Computed properties of In5Ga2As7 (I-4m2)

The starting structure is that of InAs (F-43m), with 2/7 of the In replaced by Ga in one ordered arrangement.

We optimised the atoms and lattice with plane-wave r2SCAN in our DFT code, keeping the symmetry. For comparison we relaxed it with the hybrid HSE06 (our DFT code) and PBEsol (our DFT code).

Computing times, on virtual CPUs of a shared Intel Xeon server
Method | k-points | One run
r2SCAN (our DFT code) | 6×6×6 | 2.2 min on 4 CPUs
PBEsol (our DFT code) | 6×6×6 | 2.8 min on 2 CPUs
r2SCAN+D3(BJ) (our DFT code) | 6×6×6 | 2.4 min on 4 CPUs
B1WC (VASP) | 4×4×4 | not given
HSE06 (our DFT code) | 4×4×4 | 2.6 min on 8 CPUs
One run is the wall time to compute the 14-atom cell from scratch, at fixed geometry with those k-points, plus any analysis of its bands, orbitals and charges, which differs between methods. Semilocal runs correct the energies, forces and stresses of HSE06 (our DFT code) for a coarse k-mesh, and a single run's time leaves them out.

The hardness isn't simulated, but is estimated as 0.151 times the shear modulus, by Teter's empirical rule. In tests on known covalent crystals, that was typically within 20% of the measured hardness, and at times 50% off. It leaves out the hardening of real samples by alloying, dopants and other defects. The HSE06 k-mesh is coarse, which can put its gap about 0.1 eV off.

The crystal is tetragonal, I-4m2 (No. 119), with a = 4.227 Å, c = 41.994 Å. Its sites are Ga 4f (1/2, 0, 0.1064); As 4e (0, 0, 0.2872), 4e (0, 0, 0.1383), 4e (0, 0, 0.4255), 2a (0, 0, 0); In 4f (0, 1/2, 0.1757), 4f (0, 1/2, 0.0371), 2d (1/2, 0, 1/4).

Property | r2SCAN | HSE06 | PBEsol
Band gap (eV) | 0.18 | 0.48 | 0.00
Formation energy (eV/atom) | −0.390 | −0.374 | −0.211
Volume per atom (Å³) | 26.79 | 26.84 | 26.56
Bulk modulus (GPa) | n/a | n/a | 59
Vickers hardness estimate (GPa) | n/a | n/a | 4.4

The r2SCAN gap is so narrow that the bands may be crossed or inverted.

The measured band gap is 0.6 eV at 300 K (quoted by Zhu et al., 2013; on samples of about this composition whose sites are disordered), while HSE06 gives 0.48 eV.

At 0 K, r2SCAN finds no imaginary vibration at the zone centre.